Relaxed structures: Ba2IrZnN

The amount of Cu in Ba2IrZnN was varied, by putting it in place of one Zn atom in cells of 30 and 20 atoms. In each cell the atoms and the lattice relaxed.

Ba2IrZnN (P4/mmm), relaxed in r2SCAN (VASP):
{"group": "P4/mmm", "cell": {"a": 5.8, "c": 3.781}, "sites": [["Ba", "2e", 0, 0.5, 0.5], ["Ir", "1a", 0, 0, 0], ["N", "1b", 0, 0, 0.5], ["Zn", "1c", 0.5, 0.5, 0]]}

Ba2IrZnN (P4/mmm), relaxed in optPBE-vdW (VASP):
{"group": "P4/mmm", "cell": {"a": 5.82, "c": 3.822}, "sites": [["Ba", "2e", 0, 0.5, 0.5], ["Ir", "1a", 0, 0, 0], ["N", "1b", 0, 0, 0.5], ["Zn", "1c", 0.5, 0.5, 0]]}

Cu substituting for Zn in Ba2IrZnN (P4/mmm), 16.7% Cu, relaxed in r2SCAN (VASP):
{"group": "I4/mmm", "cell": {"a": 8.182, "c": 22.695}, "sites": [["Ba", "8f", 0.25, 0.25, 0.25], ["Ba", "16m", 0.2472, 0.2472, 0.0825], ["Cu", "2a", 0, 0, 0], ["Ir", "4c", 0, 0.5, 0], ["Ir", "8g", 0, 0.5, 0.1667], ["N", "4d", 0, 0.5, 0.25], ["N", "8g", 0, 0.5, 0.0833], ["Zn", "2b", 0, 0, 0.5], ["Zn", "4e", 0, 0, 0.1687], ["Zn", "4e", 0, 0, 0.3336]]}

Cu substituting for Zn in Ba2IrZnN (P4/mmm), 16.7% Cu, relaxed in PBEsol (VASP):
{"group": "I4/mmm", "cell": {"a": 8.032, "c": 22.606}, "sites": [["Ba", "8f", 0.25, 0.25, 0.25], ["Ba", "16m", 0.247, 0.247, 0.0823], ["Cu", "2a", 0, 0, 0], ["Ir", "4c", 0, 0.5, 0], ["Ir", "8g", 0, 0.5, 0.1667], ["N", "4d", 0, 0.5, 0.25], ["N", "8g", 0, 0.5, 0.0833], ["Zn", "2b", 0, 0, 0.5], ["Zn", "4e", 0, 0, 0.1682], ["Zn", "4e", 0, 0, 0.3342]]}

Cu substituting for Zn in Ba2IrZnN (P4/mmm), 16.7% Cu, relaxed in optPBE-vdW (VASP):
{"group": "I4/mmm", "cell": {"a": 8.211, "c": 22.945}, "sites": [["Ba", "8f", 0.25, 0.25, 0.25], ["Ba", "16m", 0.2473, 0.2473, 0.0825], ["Cu", "2a", 0, 0, 0], ["Ir", "4c", 0, 0.5, 0], ["Ir", "8g", 0, 0.5, 0.1667], ["N", "4d", 0, 0.5, 0.25], ["N", "8g", 0, 0.5, 0.0833], ["Zn", "2b", 0, 0, 0.5], ["Zn", "4e", 0, 0, 0.1681], ["Zn", "4e", 0, 0, 0.334]]}

Cu substituting for Zn in Ba2IrZnN (P4/mmm), 25% Cu, relaxed in r2SCAN (VASP):
{"group": "I4/mmm", "cell": {"a": 8.174, "c": 15.132}, "sites": [["Ba", "16m", 0.2463, 0.2463, 0.124], ["Cu", "2a", 0, 0, 0], ["Ir", "4c", 0, 0.5, 0], ["Ir", "4d", 0, 0.5, 0.25], ["N", "8g", 0, 0.5, 0.1248], ["Zn", "2b", 0, 0, 0.5], ["Zn", "4e", 0, 0, 0.2572]]}

Cu substituting for Zn in Ba2IrZnN (P4/mmm), 25% Cu, relaxed in PBEsol (VASP):
{"group": "I4/mmm", "cell": {"a": 8.024, "c": 15.069}, "sites": [["Ba", "16m", 0.2461, 0.2461, 0.1238], ["Cu", "2a", 0, 0, 0], ["Ir", "4c", 0, 0.5, 0], ["Ir", "4d", 0, 0.5, 0.25], ["N", "8g", 0, 0.5, 0.1249], ["Zn", "2b", 0, 0, 0.5], ["Zn", "4e", 0, 0, 0.2567]]}

Cu substituting for Zn in Ba2IrZnN (P4/mmm), 25% Cu, relaxed in optPBE-vdW (VASP):
{"group": "I4/mmm", "cell": {"a": 8.202, "c": 15.298}, "sites": [["Ba", "16m", 0.2467, 0.2467, 0.124], ["Cu", "2a", 0, 0, 0], ["Ir", "4c", 0, 0.5, 0], ["Ir", "4d", 0, 0.5, 0.25], ["N", "8g", 0, 0.5, 0.1248], ["Zn", "2b", 0, 0, 0.5], ["Zn", "4e", 0, 0, 0.2552]]}
